Relaxed structures: Nb2PtPd3

In Nb2PtPd3, every Nb atom was replaced by Ti, Mo or W. Each began in the structure of Nb2PtPd3, and the atoms and the lattice relaxed within its symmetry.

Nb2PtPd3 (Pmm2), relaxed in PBEsol (our DFT code):
{"group": "Pmm2", "cell": {"a": 2.799, "b": 3.925, "c": 8.368}, "sites": [["Nb", "1a", 0, 0, 0.999], ["Nb", "1d", 0.5, 0.5, 0.4984], ["Pd", "1a", 0, 0, 0.3344], ["Pd", "1a", 0, 0, 0.6644], ["Pd", "1d", 0.5, 0.5, 0.8295], ["Pt", "1d", 0.5, 0.5, 0.1629]]}

Nb2PtPd3 (Pmm2), relaxed in optB88-vdW (VASP):
{"group": "Pmm2", "cell": {"a": 2.842, "b": 3.964, "c": 8.472}, "sites": [["Nb", "1a", 0, 0, 0.9992], ["Nb", "1d", 0.5, 0.5, 0.4982], ["Pd", "1a", 0, 0, 0.3352], ["Pd", "1a", 0, 0, 0.6644], ["Pd", "1d", 0.5, 0.5, 0.8293], ["Pt", "1d", 0.5, 0.5, 0.1625]]}

Nb2PtPd3 (Pmm2), relaxed in SCAN+rVV10 (VASP):
{"group": "Pmm2", "cell": {"a": 2.799, "b": 3.919, "c": 8.385}, "sites": [["Nb", "1a", 0, 0, 0.0003], ["Nb", "1d", 0.5, 0.5, 0.4978], ["Pd", "1a", 0, 0, 0.3339], ["Pd", "1a", 0, 0, 0.6644], ["Pd", "1d", 0.5, 0.5, 0.8298], ["Pt", "1d", 0.5, 0.5, 0.1624]]}

Nb2PtPd3 (Pmm2), relaxed in HSE06 (our DFT code):
{"group": "Pmm2", "cell": {"a": 2.805, "b": 3.937, "c": 8.409}, "sites": [["Nb", "1a", 0, 0, 0.9997], ["Nb", "1d", 0.5, 0.5, 0.4979], ["Pd", "1a", 0, 0, 0.3345], ["Pd", "1a", 0, 0, 0.6643], ["Pd", "1d", 0.5, 0.5, 0.8295], ["Pt", "1d", 0.5, 0.5, 0.1628]]}

Nb2PtPd3 (Pmm2), relaxed in HSE12s (our DFT code):
{"group": "Pmm2", "cell": {"a": 2.802, "b": 3.932, "c": 8.393}, "sites": [["Nb", "1a", 0, 0, 0.9998], ["Nb", "1d", 0.5, 0.5, 0.4977], ["Pd", "1a", 0, 0, 0.3345], ["Pd", "1a", 0, 0, 0.6643], ["Pd", "1d", 0.5, 0.5, 0.8295], ["Pt", "1d", 0.5, 0.5, 0.1629]]}

Nb2PtPd3 (Pmm2), relaxed in BLYP (SIESTA):
{"group": "Pmm2", "cell": {"a": 2.909, "b": 4.006, "c": 8.62}, "sites": [["Nb", "1a", 0, 0, 0.0001], ["Nb", "1d", 0.5, 0.5, 0.4977], ["Pd", "1a", 0, 0, 0.3358], ["Pd", "1a", 0, 0, 0.6635], ["Pd", "1d", 0.5, 0.5, 0.8299], ["Pt", "1d", 0.5, 0.5, 0.1616]]}

Ti2PtPd3 (Pmm2), relaxed in optB88-vdW (VASP) (doubtful: it relaxed to a cell whose proportions differ from the given one's by over 8%):
{"group": "Pmm2", "cell": {"a": 3.044, "b": 3.524, "c": 8.662}, "sites": [["Pd", "1a", 0, 0, 0.3425], ["Pd", "1a", 0, 0, 0.6563], ["Pd", "1d", 0.5, 0.5, 0.8359], ["Pt", "1d", 0.5, 0.5, 0.1542], ["Ti", "1a", 0, 0, 0.0013], ["Ti", "1d", 0.5, 0.5, 0.4986]]}

Ti2PtPd3 (Pmm2), relaxed in r2SCAN (our DFT code) (doubtful: it relaxed to a cell whose proportions differ from the given one's by over 8%):
{"group": "Pmm2", "cell": {"a": 3.027, "b": 3.493, "c": 8.636}, "sites": [["Pd", "1a", 0, 0, 0.3422], ["Pd", "1a", 0, 0, 0.6562], ["Pd", "1d", 0.5, 0.5, 0.8361], ["Pt", "1d", 0.5, 0.5, 0.1543], ["Ti", "1a", 0, 0, 0.0017], ["Ti", "1d", 0.5, 0.5, 0.4982]]}

Mo2PtPd3 (Pmm2), relaxed in PBEsol (our DFT code):
{"group": "Pmm2", "cell": {"a": 2.733, "b": 3.921, "c": 8.182}, "sites": [["Mo", "1a", 0, 0, 0.9994], ["Mo", "1d", 0.5, 0.5, 0.4982], ["Pd", "1a", 0, 0, 0.3354], ["Pd", "1a", 0, 0, 0.6637], ["Pd", "1d", 0.5, 0.5, 0.8306], ["Pt", "1d", 0.5, 0.5, 0.1614]]}

Mo2PtPd3 (Pmm2), relaxed in optB88-vdW (VASP):
{"group": "Pmm2", "cell": {"a": 2.77, "b": 3.971, "c": 8.288}, "sites": [["Mo", "1a", 0, 0, 0.9995], ["Mo", "1d", 0.5, 0.5, 0.4981], ["Pd", "1a", 0, 0, 0.3359], ["Pd", "1a", 0, 0, 0.6638], ["Pd", "1d", 0.5, 0.5, 0.8302], ["Pt", "1d", 0.5, 0.5, 0.1612]]}

Mo2PtPd3 (Pmm2), relaxed in r2SCAN (our DFT code):
{"group": "Pmm2", "cell": {"a": 2.748, "b": 3.947, "c": 8.23}, "sites": [["Mo", "1a", 0, 0, 0.9998], ["Mo", "1d", 0.5, 0.5, 0.498], ["Pd", "1a", 0, 0, 0.3356], ["Pd", "1a", 0, 0, 0.6639], ["Pd", "1d", 0.5, 0.5, 0.8301], ["Pt", "1d", 0.5, 0.5, 0.1613]]}

Mo2PtPd3 (Pmm2), relaxed in HSE06 (our DFT code):
{"group": "Pmm2", "cell": {"a": 2.745, "b": 3.915, "c": 8.201}, "sites": [["Mo", "1a", 0, 0, 0.9997], ["Mo", "1d", 0.5, 0.5, 0.4984], ["Pd", "1a", 0, 0, 0.3352], ["Pd", "1a", 0, 0, 0.6639], ["Pd", "1d", 0.5, 0.5, 0.8301], ["Pt", "1d", 0.5, 0.5, 0.1614]]}

Mo2PtPd3 (Pmm2), relaxed in HSE12s (our DFT code):
{"group": "Pmm2", "cell": {"a": 2.738, "b": 3.91, "c": 8.183}, "sites": [["Mo", "1a", 0, 0, 0.9998], ["Mo", "1d", 0.5, 0.5, 0.4983], ["Pd", "1a", 0, 0, 0.3352], ["Pd", "1a", 0, 0, 0.664], ["Pd", "1d", 0.5, 0.5, 0.83], ["Pt", "1d", 0.5, 0.5, 0.1615]]}

W2PtPd3 (Pmm2), relaxed in optB88-vdW (VASP):
{"group": "Pmm2", "cell": {"a": 2.784, "b": 3.967, "c": 8.288}, "sites": [["Pd", "1a", 0, 0, 0.3363], ["Pd", "1a", 0, 0, 0.6636], ["Pd", "1d", 0.5, 0.5, 0.8302], ["Pt", "1d", 0.5, 0.5, 0.1611], ["W", "1a", 0, 0, 0.9991], ["W", "1d", 0.5, 0.5, 0.4983]]}

W2PtPd3 (Pmm2), relaxed in SCAN+rVV10 (VASP):
{"group": "Pmm2", "cell": {"a": 2.736, "b": 3.922, "c": 8.161}, "sites": [["Pd", "1a", 0, 0, 0.336], ["Pd", "1a", 0, 0, 0.6635], ["Pd", "1d", 0.5, 0.5, 0.8305], ["Pt", "1d", 0.5, 0.5, 0.1604], ["W", "1a", 0, 0, 0.0006], ["W", "1d", 0.5, 0.5, 0.4977]]}

W2PtPd3 (Pmm2), relaxed in HSE06 (our DFT code):
{"group": "Pmm2", "cell": {"a": 2.758, "b": 3.921, "c": 8.194}, "sites": [["Pd", "1a", 0, 0, 0.3357], ["Pd", "1a", 0, 0, 0.6636], ["Pd", "1d", 0.5, 0.5, 0.8302], ["Pt", "1d", 0.5, 0.5, 0.1614], ["W", "1a", 0, 0, 0.9992], ["W", "1d", 0.5, 0.5, 0.4986]]}

W2PtPd3 (Pmm2), relaxed in HSE12s (our DFT code):
{"group": "Pmm2", "cell": {"a": 2.752, "b": 3.915, "c": 8.177}, "sites": [["Pd", "1a", 0, 0, 0.3356], ["Pd", "1a", 0, 0, 0.6638], ["Pd", "1d", 0.5, 0.5, 0.83], ["Pt", "1d", 0.5, 0.5, 0.1614], ["W", "1a", 0, 0, 0.9993], ["W", "1d", 0.5, 0.5, 0.4986]]}

W2PtPd3 (Pmm2), relaxed in BLYP (SIESTA):
{"group": "Pmm2", "cell": {"a": 2.826, "b": 4.024, "c": 8.413}, "sites": [["Pd", "1a", 0, 0, 0.3367], ["Pd", "1a", 0, 0, 0.6633], ["Pd", "1d", 0.5, 0.5, 0.8303], ["Pt", "1d", 0.5, 0.5, 0.1605], ["W", "1a", 0, 0, 0.9996], ["W", "1d", 0.5, 0.5, 0.4982]]}

W2PtPd3 (Pmm2), held on the lattice of Nb2PtPd3, relaxed in PBEsol (our DFT code):
{"group": "Pmm2", "cell": {"a": 2.799, "b": 3.925, "c": 8.368}, "sites": [["Pd", "1a", 0, 0, 0.3365], ["Pd", "1a", 0, 0, 0.6624], ["Pd", "1d", 0.5, 0.5, 0.8314], ["Pt", "1d", 0.5, 0.5, 0.1602], ["W", "1a", 0, 0, 0.9999], ["W", "1d", 0.5, 0.5, 0.4983]]}

W2PtPd3 (Pmm2), held on the lattice of Nb2PtPd3, relaxed in optB88-vdW (VASP):
{"group": "Pmm2", "cell": {"a": 2.842, "b": 3.964, "c": 8.472}, "sites": [["Pd", "1a", 0, 0, 0.3371], ["Pd", "1a", 0, 0, 0.6624], ["Pd", "1d", 0.5, 0.5, 0.8311], ["Pt", "1d", 0.5, 0.5, 0.1598], ["W", "1a", 0, 0, 0], ["W", "1d", 0.5, 0.5, 0.4983]]}

W2PtPd3 (Pmm2), held on the lattice of Nb2PtPd3, relaxed in r2SCAN (our DFT code):
{"group": "Pmm2", "cell": {"a": 2.823, "b": 3.943, "c": 8.431}, "sites": [["Pd", "1a", 0, 0, 0.3369], ["Pd", "1a", 0, 0, 0.6622], ["Pd", "1d", 0.5, 0.5, 0.8312], ["Pt", "1d", 0.5, 0.5, 0.1597], ["W", "1a", 0, 0, 0.0004], ["W", "1d", 0.5, 0.5, 0.4982]]}

W2PtPd3 (Pmm2), held on the lattice of Nb2PtPd3, relaxed in HSE06 (our DFT code):
{"group": "Pmm2", "cell": {"a": 2.804, "b": 3.937, "c": 8.409}, "sites": [["Pd", "1a", 0, 0, 0.3366], ["Pd", "1a", 0, 0, 0.662], ["Pd", "1d", 0.5, 0.5, 0.8314], ["Pt", "1d", 0.5, 0.5, 0.1599], ["W", "1a", 0, 0, 0.0004], ["W", "1d", 0.5, 0.5, 0.4986]]}

W2PtPd3 (Pmm2), held on the lattice of Nb2PtPd3, relaxed in HSE12s (our DFT code):
{"group": "Pmm2", "cell": {"a": 2.802, "b": 3.932, "c": 8.393}, "sites": [["Pd", "1a", 0, 0, 0.3365], ["Pd", "1a", 0, 0, 0.6621], ["Pd", "1d", 0.5, 0.5, 0.8312], ["Pt", "1d", 0.5, 0.5, 0.16], ["W", "1a", 0, 0, 0.0005], ["W", "1d", 0.5, 0.5, 0.4985]]}
